HgZn2O3 (R3)

The starting structure is that of ZnO (P6_3mc), with 1/3 of the Zn replaced by Hg in one ordered arrangement.

The geometry is from PBEsol (VASP, 520 eV cutoff) under symmetry constraints. Values from the machine-learned potential SevenNet-0+D3(BJ) follow a separate relaxation.

Computing times, on virtual CPUs of a shared server
Method | k-points | One run
PBEsol (VASP) | 6×6×6 | 3.2 min on 2 CPUs
SevenNet-0+D3(BJ) | n/a | under 1 s on 1 CPU
One run is the wall time to compute the 12-atom cell from scratch, at fixed geometry with those k-points, plus any analysis of its bands, orbitals and charges, which differs between methods.

The crystal is trigonal (R3). Its primitive cell in POSCAR format:
HgZn2O3
1.0
2.8897 1.6684 -5.5813
0 -3.3367 -5.5813
-2.8897 1.6684 -5.5813
O Zn Hg
6 4 2
Direct
0.3794 0.3794 0.3794
0.5266 0.2594 0.8655
0.704 0.704 0.704
0.8655 0.5266 0.2594
0.0176 0.0176 0.0176
0.2594 0.8655 0.5266
0.4997 0.4997 0.4997
0.6482 0.3484 0.0025
0.0025 0.6482 0.3484
0.3484 0.0025 0.6482
0.8405 0.8405 0.8405
0.1477 0.1477 0.1477

Zn has 4 O at 1.95 to 2.05 Å; Hg has 4 O at 2.18 to 2.29 Å.

Formation energy (eV/atom): PBEsol gives −1.028, SevenNet-0+D3(BJ) gives −1.027
Volume per atom (Å³): PBEsol gives 13.45, SevenNet-0+D3(BJ) gives 13.88
Bulk modulus (GPa): SevenNet-0+D3(BJ) gives 109

It has no band gap in PBEsol.

At 0 K, SevenNet-0+D3(BJ) finds no imaginary vibration at the zone centre.